Computed properties of Be3Zn2O5 (R3m)

This crystal was derived from Cd3Zn2S5 (R3m; itself made from CdS by substitution) by replacing Cd by Be, then replacing S by O.

Method
Our DFT code relaxed the cell in r2SCAN, with our DFT code's soft PAW datasets, plane waves to 500 eV, Gaussian smearing of 0.02 eV. That geometry also served for the hybrid HSE06 (our DFT code). A copy was also relaxed with PBEsol (our DFT code).

Computing times, on virtual CPUs of a shared Intel Xeon server
Method | k-points | One run
r2SCAN (our DFT code) | 9×9×9 | 3.5 min on 1 CPU
PBEsol (our DFT code) | 9×9×9 | 95 s on 1 CPU
r2SCAN+rVV10 (our DFT code) | 9×9×9 | 99 s on 1 CPU
HSE06 (our DFT code) | 5×5×5 | 3.8 min on 1 CPU
DD-RSH-CAM (VASP) | 5×5×5 | not given
One run is the wall time to compute the 10-atom cell from scratch, at fixed geometry with those k-points, plus any analysis of its bands, orbitals and charges, which differs between methods. One run of DD-RSH-CAM (VASP) leaves out the run for its permittivity.

Structure
data_Be3Zn2O5
_symmetry_space_group_name_H-M 'R3m'
_symmetry_Int_Tables_number 160
_cell_length_a 2.874
_cell_length_b 2.874
_cell_length_c 36.524
_cell_angle_alpha 90
_cell_angle_beta 90
_cell_angle_gamma 120
loop_
_atom_site_label
_atom_site_fract_x
_atom_site_fract_y
_atom_site_fract_z
O1 0 0 0.9518
O2 0 0 0.5392
O3 0 0 0.1474
O4 0 0 0.755
O5 0 0 0.3632
Zn1 0 0 0.0043
Zn2 0 0 0.5925
Be1 0 0 0.1912
Be2 0 0 0.7988
Be3 0 0 0.4066

Properties
Band gap (eV): r2SCAN gives 2.03, HSE06 gives 3.24, PBEsol gives 1.47
Formation energy (eV/atom): r2SCAN gives −2.277, PBEsol gives −2.126
Volume per atom (Å³): r2SCAN gives 8.71, PBEsol gives 8.69
Mean static permittivity: r2SCAN gives 9.3, PBEsol gives 9.5
Harmonic-mean electron mass (m_e): r2SCAN gives 0.570

In r2SCAN the gap is direct; the valence edge is mainly O p. The hybrid DD-RSH-CAM in the program VASP disagrees on the band gap, giving 5.39 eV.

Stability
At 0 K, r2SCAN finds no imaginary vibration at the zone centre.